Relaxed structures: ZnAs2

In ZnAs2, one As atom in 16 (site 3 of 4) was replaced by Cl or Mn. All runs used one cell of 24 atoms, in which the atoms and the lattice relaxed.

Cl substituting for As (site 3 of 4) in ZnAs2 (P21/c), 1 in 16, relaxed in r2SCAN (VASP):
24
Lattice="0.1312 7.7574 -0.1826 -1.6196 -0.2145 7.9359 9.0126 0.1585 0.0383" pbc="T T T"
Cl 2.772 2.904 0.255
As 6.78 0.181 0.386
As 6.706 3.942 0.472
Zn 8.347 5.833 0.466
As 8.201 2.099 0.841
As 3.259 7.159 1.512
Zn 3.246 4.711 1.857
Zn 5.109 0.829 2.193
As 5.184 3.364 2.325
As -0.009 5.885 2.759
Zn 0.09 1.963 3.041
As 1.561 7.688 3.197
As 1.419 4.014 3.323
As 5.984 0.253 4.495
As 5.925 3.959 4.567
Zn 7.422 5.981 4.667
As 7.506 2.122 4.896
Zn 2.457 6.998 5.427
As 1.99 4.574 5.588
As 4.239 0.645 6.145
Zn 4.017 3.148 6.198
As -0.323 5.322 6.632
Zn -0.709 1.673 7.127
As 0.737 7.385 7.195

Cl substituting for As (site 3 of 4) in ZnAs2 (P21/c), 1 in 16, relaxed in PBEsol (Quantum ESPRESSO):
24
Lattice="0.1278 7.7081 -0.1894 -1.6105 -0.2204 7.899 8.9623 0.1543 0.038" pbc="T T T"
Cl 2.798 2.867 0.239
As 6.745 0.161 0.385
Zn 8.306 5.794 0.442
As 6.661 3.927 0.459
As 8.166 2.086 0.835
As 3.243 7.12 1.5
Zn 3.223 4.688 1.82
Zn 5.099 0.81 2.182
As 5.139 3.327 2.31
As -0.032 5.838 2.739
Zn 0.082 1.946 3.026
As 1.541 7.639 3.195
As 1.418 3.97 3.289
As 5.957 0.247 4.469
As 5.864 3.949 4.561
Zn 7.375 5.937 4.654
As 7.469 2.127 4.877
Zn 2.439 6.939 5.398
As 1.981 4.527 5.567
As 4.202 0.641 6.116
Zn 3.984 3.122 6.171
As -0.329 5.243 6.606
Zn -0.688 1.686 7.088
As 0.722 7.334 7.147

Mn substituting for As (site 3 of 4) in ZnAs2 (P21/c), 1 in 16, spin-polarized, relaxed in r2SCAN (VASP):
24
Lattice="-0.0342 7.6806 0.0665 -1.8126 0.0757 7.8408 9.3894 -0.0418 -0.1062" pbc="T T T"
As 6.943 3.783 0.379
As 6.964 0.102 0.454
As 8.509 1.957 0.728
Zn 8.298 5.788 0.833
As 3.143 7.155 1.76
Zn 5.223 0.749 2.115
As 5.25 3.238 2.094
Zn 3.312 4.743 2.14
Zn -0.006 1.896 3.073
As -0.148 5.839 3.17
As 1.356 3.945 3.36
As 1.441 7.648 3.464
As 6.199 3.719 4.333
As 6.078 0.034 4.357
As 7.683 1.838 4.683
Zn 7.52 5.758 4.788
As 2.466 4.418 5.487
Zn 2.323 6.884 5.681
Zn 4.421 3.092 5.929
As 4.346 0.611 6.022
Zn -0.841 2.022 7.072
Mn 0.715 4.126 7.176
As -1.135 5.671 7.186
As 0.452 7.556 7.326

Mn substituting for As (site 3 of 4) in ZnAs2 (P21/c), 1 in 16, spin-polarized, relaxed in PBEsol (Quantum ESPRESSO):
24
Lattice="-0.0716 7.5982 0.0635 -1.8042 0.081 7.807 9.3333 -0.0872 -0.1082" pbc="T T T"
As 6.865 3.705 0.369
As 6.936 0.066 0.463
As 8.494 1.92 0.683
Zn 8.183 5.683 0.872
As 3.098 7.016 1.719
Zn 3.211 4.594 2.047
Zn 5.204 0.67 2.121
As 5.171 3.133 2.075
Zn -0.047 1.817 3.037
As -0.189 5.752 3.179
As 1.3 3.843 3.336
As 1.42 7.548 3.452
As 6.129 3.635 4.305
As 5.971 7.574 4.419
As 7.651 1.781 4.685
Zn 7.434 5.643 4.778
As 2.443 4.305 5.444
Zn 2.232 6.758 5.677
Zn 4.394 2.994 5.915
As 4.293 0.543 6.005
Zn -0.722 2.249 7.037
Mn 0.775 4.353 7.146
As -1.211 5.605 7.179
As 0.383 7.515 7.268
